Relaxed structures: KCo2Hg9

A uniaxial stress strained KCo2Hg9 along [1-100]. Positive strain is tensile. Indices refer to the conventional cell of the ordered crystal (P6/mmm). The atoms and the rest of the lattice relaxed, so that the only stress is the imposed one.

KCo2Hg9 (P6/mmm), -2% uniaxial strain along [1-100], spin-polarized, relaxed in PBE (VASP):
{"group": "Cmmm", "cell": {"a": 9.202, "b": 15.43, "c": 4.246}, "sites": [["Co", "4i", 0, 0.3308, 0], ["Hg", "2b", 0, 0.5, 0], ["Hg", "4e", 0.25, 0.25, 0], ["Hg", "4j", 0, 0.2055, 0.5], ["Hg", "8q", 0.1913, 0.3977, 0.5], ["K", "2a", 0, 0, 0]]}

KCo2Hg9 (P6/mmm), -1% uniaxial strain along [1-100], spin-polarized, relaxed in PBE (VASP):
{"group": "Cmmm", "cell": {"a": 9.146, "b": 15.588, "c": 4.232}, "sites": [["Co", "4i", 0, 0.3321, 0], ["Hg", "2b", 0, 0.5, 0], ["Hg", "4e", 0.25, 0.25, 0], ["Hg", "4j", 0, 0.2056, 0.5], ["Hg", "8q", 0.1917, 0.3976, 0.5], ["K", "2a", 0, 0, 0]]}

KCo2Hg9 (P6/mmm), +1% uniaxial strain along [1-100], spin-polarized, relaxed in PBE (VASP):
{"group": "Cmmm", "cell": {"a": 9.034, "b": 15.903, "c": 4.213}, "sites": [["Co", "4i", 0, 0.3345, 0], ["Hg", "2b", 0, 0.5, 0], ["Hg", "4e", 0.25, 0.25, 0], ["Hg", "4j", 0, 0.205, 0.5], ["Hg", "8q", 0.1917, 0.3968, 0.5], ["K", "2a", 0, 0, 0]]}

KCo2Hg9 (P6/mmm), +2% uniaxial strain along [1-100], spin-polarized, relaxed in PBE (VASP):
{"group": "Cmmm", "cell": {"a": 8.977, "b": 16.06, "c": 4.208}, "sites": [["Co", "4i", 0, 0.3357, 0], ["Hg", "2b", 0, 0.5, 0], ["Hg", "4e", 0.25, 0.25, 0], ["Hg", "4j", 0, 0.204, 0.5], ["Hg", "8q", 0.1912, 0.396, 0.5], ["K", "2a", 0, 0, 0]]}

KCo2Hg9 (P6/mmm), +2% uniaxial strain along [1-100], other dimensions held, spin-polarized, relaxed in PBE (VASP):
{"group": "Cmmm", "cell": {"a": 9.091, "b": 16.06, "c": 4.222}, "sites": [["Co", "4i", 0, 0.3348, 0], ["Hg", "2b", 0, 0.5, 0], ["Hg", "4e", 0.25, 0.25, 0], ["Hg", "4j", 0, 0.2056, 0.5], ["Hg", "8q", 0.1899, 0.3959, 0.5], ["K", "2a", 0, 0, 0]]}
